Crystal record: Ta2W2Mo (C2/m)

This crystal was modelled from Nb2W2Mo (C2/m; itself made from W by substitution) by replacing Nb by Ta.

The geometry is from PBE (Quantum ESPRESSO, 50 Ry cutoff) under symmetry constraints. Values from the machine-learned potential PET-OMat-S follow a separate relaxation.

Computing times, on virtual CPUs of a shared server
Method | k-points | One run
PBE (Quantum ESPRESSO) | 9×9×15 | 2.2 min on 16 CPUs
r2SCAN (VASP) | 9×9×15 | not given
PET-OMat-S | n/a | under 1 s on 1 CPU
One run is the wall time to compute the 5-atom cell from scratch, at fixed geometry with those k-points, plus any analysis of its bands, orbitals and charges, which differs between methods.

The density of states is a broadened average over interpolated bands, and can be 20% or more from the value at the Fermi level itself.

The crystal is monoclinic (C2/m). Its primitive cell in extended XYZ format, in Å:
5
Lattice="6.6488 -2.2617 -0.0285 6.6488 2.2617 -0.0285 -0.4029 0 2.7846" pbc="T T T"
Ta 1.179 0 1.079
Ta 11.716 0 1.649
Mo 6.649 0 -0.029
W 3.896 0 0.511
W 8.998 0 2.217

Method | Formation energy (eV/atom) | Volume per atom (Å³) | Bulk modulus (GPa) | Density of states at E_F (states/eV per atom)
PBE | −0.093 | 16.74 | n/a | 0.51
PET-OMat-S | −0.089 | 16.81 | 242 | n/a

It has no band gap in PBE, and the states at the Fermi level are mainly Ta d and W d.

At 0 K, PET-OMat-S finds no imaginary vibration in a supercell of 80 atoms.